Relaxed structures: ZnTiF6

In ZnTiF6, every F atom was replaced by H, Cl or Br. Each began in the structure of ZnTiF6, and the atoms and the lattice relaxed within its symmetry.

ZnTiF6 (R-3), relaxed in r2SCAN (VASP):
{"group": "R-3", "cell": {"a": 5.097, "c": 13.571}, "sites": [["F", "18f", 0.0133, 0.6223, 0.2467], ["Ti", "3b", 0, 0, 0.5], ["Zn", "3a", 0, 0, 0]]}

ZnTiF6 (R-3), relaxed in PBEsol (VASP):
{"group": "R-3", "cell": {"a": 5.255, "c": 13.489}, "sites": [["F", "18f", 0.0135, 0.5964, 0.2468], ["Ti", "3b", 0, 0, 0.5], ["Zn", "3a", 0, 0, 0]]}

ZnTiH6 (R-3m), unstable to distortion according to a learned potential, relaxed in PBEsol (VASP):
{"group": "R-3m", "cell": {"a": 3.675, "c": 12.842}, "sites": [["H", "18h", 0.0352, 0.5176, 0.4391], ["Ti", "3b", 0, 0, 0.5], ["Zn", "3a", 0, 0, 0]]}

ZnTiCl6 (R-3), unstable to distortion according to a learned potential, relaxed in r2SCAN (VASP):
{"group": "R-3", "cell": {"a": 6.071, "c": 16.462}, "sites": [["Cl", "18f", 0.0104, 0.6875, 0.5817], ["Ti", "3b", 0, 0, 0.5], ["Zn", "3a", 0, 0, 0]]}

ZnTiBr6 (R-3), unstable to distortion according to a learned potential, relaxed in r2SCAN (VASP):
{"group": "R-3", "cell": {"a": 6.468, "c": 17.517}, "sites": [["Br", "18f", 0.0073, 0.6834, 0.5819], ["Ti", "3b", 0, 0, 0.5], ["Zn", "3a", 0, 0, 0]]}
